Relaxed structures: BaIr2B2

Films of BaIr2B2 with (101) faces were cut to different thicknesses. Each has the bulk's composition, and bare surfaces. The in-plane lattice was held at the bulk's, and all atoms relaxed.

The (101) surface of BaIr2B2 (I4/mmm), 3.7 Å film, relaxed in r2SCAN (VASP):
5
Lattice="6.3685 0.0161 0 -1.2307 3.747 0 0 0 15.3725" pbc="T T F"
B 4.145 1.361 6.523
Ir 3.187 3.122 6.835
Ba 1.241 0.408 7.686
Ir 4.433 1.456 8.538
B 3.475 3.217 8.85

The (101) surface of BaIr2B2 (I4/mmm), 3.7 Å film, relaxed in PBEsol (VASP):
5
Lattice="6.2755 -0.0008 0 -1.2226 3.7225 0 0 0 15.3725" pbc="T T F"
B 4.058 1.333 6.517
Ir 3.097 3.079 6.847
Ba 1.222 0.401 7.686
Ir 4.4 1.445 8.525
B 3.439 3.192 8.856

The (101) surface of BaIr2B2 (I4/mmm), 7.4 Å film, relaxed in r2SCAN (VASP):
10
Lattice="6.3685 0.0161 0 -1.2307 3.747 0 0 0 19.0716" pbc="T T F"
B 3.652 1.199 6.561
Ir 2.847 3.011 7.01
Ba 0.851 0.28 7.202
Ir 4.201 1.38 8.722
B 3.108 3.097 9.009
B -0.615 1.874 10.063
Ir 4.66 3.606 10.35
Ba 2.872 0.943 11.87
Ir -0.354 1.959 12.061
B 0.072 0.024 12.51

The (101) surface of BaIr2B2 (I4/mmm), 7.4 Å film, relaxed in PBEsol (VASP):
10
Lattice="6.2755 -0.0008 0 -1.2226 3.7225 0 0 0 19.0716" pbc="T T F"
B 3.635 1.194 6.575
Ir 2.798 2.981 7.024
Ba 0.85 0.279 7.255
Ir 4.136 1.359 8.726
B 3.005 3.049 9.038
B -0.561 1.878 10.033
Ir 4.583 3.567 10.346
Ba 2.817 0.925 11.816
Ir -0.355 1.946 12.048
B 0.031 0.01 12.497

The (101) surface of BaIr2B2 (I4/mmm), 11.1 Å film, relaxed in r2SCAN (VASP):
15
Lattice="6.3685 0.0161 0 -1.2307 3.747 0 0 0 22.7706" pbc="T T F"
B 3.548 1.165 6.439
Ir 2.81 2.999 6.928
Ba 0.781 0.257 7.084
Ir 4.229 1.389 8.667
B 3.083 3.088 8.887
B 5.607 1.842 10.181
Ir 4.42 3.527 10.469
Ba 2.483 0.815 11.385
Ir 5.683 1.867 12.301
B 4.496 3.552 12.589
B 0.651 2.29 13.884
Ir 0.736 0.242 14.103
Ba 4.184 1.374 15.687
Ir 0.925 2.379 15.842
B 1.418 0.466 16.332

The (101) surface of BaIr2B2 (I4/mmm), 11.1 Å film, relaxed in PBEsol (VASP):
15
Lattice="6.2755 -0.0008 0 -1.2226 3.7225 0 0 0 22.7706" pbc="T T F"
B 3.711 1.219 6.49
Ir 2.895 3.013 6.94
Ba 0.913 0.3 7.259
Ir 4.191 1.376 8.686
B 2.977 3.04 8.946
B 5.604 1.841 10.178
Ir 4.356 3.493 10.476
Ba 2.444 0.803 11.385
Ir 5.586 1.835 12.295
B 4.337 3.486 12.593
B 0.688 2.288 13.824
Ir 0.698 0.229 14.084
Ba 3.975 1.306 15.511
Ir 0.771 2.315 15.831
B 1.177 0.387 16.281
